Relaxed structures: RbAmCO5

One point defect at a time was put into RbAmCO5: C vacancy; O vacancy (4-fold site); O vacancy (3-fold site). The perfect cell has 48 atoms. In each cell the atoms and the lattice relaxed.

A neutral C vacancy in RbAmCO5 (P63/mmc), 48-atom cell, spin-polarized, relaxed in PBEsol:
{"group": "P-62m", "cell": {"a": 8.838, "c": 10.756}, "sites": [["Am", "1a", 0, 0, 0], ["Am", "2c", "1/3", "2/3", 0], ["Am", "3g", 0, 0.7292, 0.5], ["C", "2d", "1/3", "2/3", 0.5], ["C", "3f", 0, 0.6668, 0], ["O", "2e", 0, 0, 0.1628], ["O", "3f", 0, 0.5206, 0], ["O", "3g", 0, 0.1914, 0.5], ["O", "4h", "1/3", "2/3", 0.166], ["O", "6i", 0, 0.7219, 0.3325], ["O", "6j", 0.1458, 0.812, 0], ["O", "6k", 0.1657, 0.5833, 0.5], ["Rb", "6i", 0, 0.3582, 0.2711]]}

A neutral O vacancy (4-fold site) in RbAmCO5 (P63/mmc), 48-atom cell, spin-polarized, relaxed in PBEsol:
{"group": "P31m", "cell": {"a": 8.803, "c": 10.793}, "sites": [["Am", "1a", 0, 0, 0.7563], ["Am", "2b", "1/3", "2/3", 0.7458], ["Am", "3c", 0, 0.3321, 0.2548], ["C", "1a", 0, 0, 0.2467], ["C", "2b", "1/3", "2/3", 0.2597], ["C", "3c", 0, 0.3317, 0.7409], ["O", "1a", 0, 0, 0.9329], ["O", "2b", "1/3", "2/3", 0.5781], ["O", "2b", "1/3", "2/3", 0.913], ["O", "3c", 0, 0.3219, 0.423], ["O", "3c", 0, 0.3412, 0.0879], ["O", "3c", 0, 0.4776, 0.7437], ["O", "3c", 0, 0.8538, 0.2479], ["O", "6d", 0.146, 0.3308, 0.7398], ["O", "6d", 0.1868, 0.6662, 0.2595], ["Rb", "3c", 0, 0.6509, 0.4973], ["Rb", "3c", 0, 0.6776, 0.0021]]}
